Tetragonal YRuSi from first principles

This crystal was derived from YNiSi (P4/nmm) by replacing Ni by Ru.

How was it computed?
Structure relaxed by r2SCAN in a DFT program. Relaxed separately: the hybrid HSE06.

Computing times, on virtual CPUs of a shared AMD EPYC server
Method | k-points | One run
r2SCAN | 9×9×6 | 31 s on 1 CPU
r2SCAN+rVV10 | 9×9×6 | 22 s on 1 CPU
HSE06 | 7×7×5 | 67 s on 2 CPUs
PBEsol+DMFT (w2dynamics) | 10×10×6 | not given
One run is the wall time to compute the 6-atom cell from scratch, at fixed geometry with those k-points, plus any analysis of its bands, orbitals and charges, which differs between methods. DMFT's k-points and times are for primitive cells, which can have fewer atoms, and one run covers its bands and all the iterations of its loop.

The plasma energy is the unscreened one, from the bands' slopes on the Fermi surface, which was sampled on a fine grid of its own, and not on the k-mesh. It is not the plasmon's energy, which is shifted by transitions between bands. Among metals that have been measured, Drude fits to optical data mostly come within 10% of such values for simple and noble metals. They are up to about 40% lower for transition metals and their compounds, and lower still for strongly correlated ones. The mean over directions is a root mean square. The resistivity is only the part that phonons cause in a perfect, ordered crystal, by the Boltzmann equation with harmonic phonons and no thermal expansion. In tests, half of 74 compounds measured 1.1 to 2 times r2SCAN's value, or 1.2 to 2.1 times PBEsol's, in part from their defects. A quarter measured more, carbides often several times as much, and a few about a third less than was computed. The mean over directions is the inverse of the mean conductivity, and is near a polycrystal's value. HSE06 tends to make a metal's bands too wide and its moments too large, so a GGA is often nearer to measurement.

What does the calculation predict?
Property | Method and value
Formation energy (eV/atom) | r2SCAN gives −0.900, HSE06 gives −0.996
Volume per atom (Å³) | r2SCAN gives 19.18, HSE06 gives 19.08
Resistivity from phonons at 300 K (mean over directions), in μΩ cm | r2SCAN gives 42.5
Drude plasma energy (mean over directions), in eV | r2SCAN gives 3.45

It has no band gap in r2SCAN, and the states at the Fermi level are mainly Y d and Ru d. It has none in HSE06 either. Dynamical mean-field theory (PBEsol+DMFT in w2dynamics; U = 4.7 eV and J = 0.62 eV on Ru d) describes the paramagnet at 600 K. Such results depend on U and J. The paramagnet is a Fermi liquid. It has a mass enhancement of 1.0 and no large unscreened d moment.

What is known of its stability?
At 0 K, r2SCAN finds no imaginary vibration in a supercell of 108 atoms.

Where are the atoms?
{"space_group": "P4/nmm (No. 129, origin choice 1)", "abc_angstrom": [4.206, 4.206, 6.505], "angles": [90, 90, 90], "sites": [["Si", "2c", 0, 0.5, 0.1865], ["Ru", "2a", 0, 0, 0], ["Y", "2c", 0.5, 0, 0.3187]]}